Relaxed structures: BaBiO3

Shear strain was applied to BaBiO3 between [010] and [100]. The strain is the decrease of the right angle between them, in hundredths of a radian. Only the atoms relaxed in the strained cells.

BaBiO3 (P21/c), relaxed in PBEsol (VASP):
{"group": "P2_1/c", "cell": {"a": 6.161, "b": 6.144, "c": 10.601, "beta": 125.22}, "sites": [["Ba", "4e", 0.2415, 0.5204, 0.2493], ["Bi", "2a", 0, 0, 0], ["Bi", "2d", 0.5, 0, 0.5], ["O", "4e", 0.1748, 0.7349, 0.9568], ["O", "4e", 0.2204, 0.2212, 0.9582], ["O", "4e", 0.3182, 0.5151, 0.7408]]}

BaBiO3 (P21/c), +1.2% shear strain between [010] and [100], relaxed in PBEsol (VASP):
{"group": "P-1", "cell": {"a": 6.145, "b": 6.161, "c": 8.66, "alpha": 89.69, "beta": 90.0, "gamma": 89.31}, "sites": [["Ba", "2i", 0.0202, 0.5077, 0.2507], ["Ba", "2i", 0.4799, 0.0079, 0.7507], ["Bi", "1a", 0, 0, 0], ["Bi", "1b", 0, 0, 0.5], ["Bi", "1e", 0.5, 0.5, 0], ["Bi", "1h", 0.5, 0.5, 0.5], ["O", "2i", 0.0208, 0.9226, 0.7592], ["O", "2i", 0.2218, 0.2614, 0.9613], ["O", "2i", 0.2346, 0.2824, 0.5397], ["O", "2i", 0.2643, 0.7812, 0.0467], ["O", "2i", 0.2789, 0.7624, 0.4551], ["O", "2i", 0.491, 0.4228, 0.2591]]}

BaBiO3 (P21/c), +2.4% shear strain between [010] and [100], relaxed in PBEsol (VASP):
{"group": "P-1", "cell": {"a": 6.145, "b": 6.161, "c": 8.66, "alpha": 89.69, "beta": 89.99, "gamma": 88.62}, "sites": [["Ba", "2i", 0.0191, 0.5075, 0.2508], ["Ba", "2i", 0.481, 0.0078, 0.7508], ["Bi", "1a", 0, 0, 0], ["Bi", "1b", 0, 0, 0.5], ["Bi", "1e", 0.5, 0.5, 0], ["Bi", "1h", 0.5, 0.5, 0.5], ["O", "2i", 0.0256, 0.9226, 0.7593], ["O", "2i", 0.2232, 0.2599, 0.9642], ["O", "2i", 0.2353, 0.2818, 0.5365], ["O", "2i", 0.2628, 0.7797, 0.0499], ["O", "2i", 0.2781, 0.7617, 0.4519], ["O", "2i", 0.4976, 0.4228, 0.2591]]}

BaBiO3 (P21/c), +3.6% shear strain between [010] and [100], relaxed in PBEsol (VASP):
{"group": "P-1", "cell": {"a": 6.145, "b": 6.162, "c": 8.66, "alpha": 89.69, "beta": 89.99, "gamma": 87.94}, "sites": [["Ba", "2i", 0.0149, 0.5072, 0.251], ["Ba", "2i", 0.4841, 0.0076, 0.7508], ["Bi", "1a", 0, 0, 0], ["Bi", "1b", 0, 0, 0.5], ["Bi", "1e", 0.5, 0.5, 0], ["Bi", "1h", 0.5, 0.5, 0.5], ["O", "2i", 0.0316, 0.9229, 0.7595], ["O", "2i", 0.2271, 0.2559, 0.9684], ["O", "2i", 0.2381, 0.2787, 0.5318], ["O", "2i", 0.2586, 0.7755, 0.0545], ["O", "2i", 0.2749, 0.7585, 0.4472], ["O", "2i", 0.4901, 0.5769, 0.7409]]}
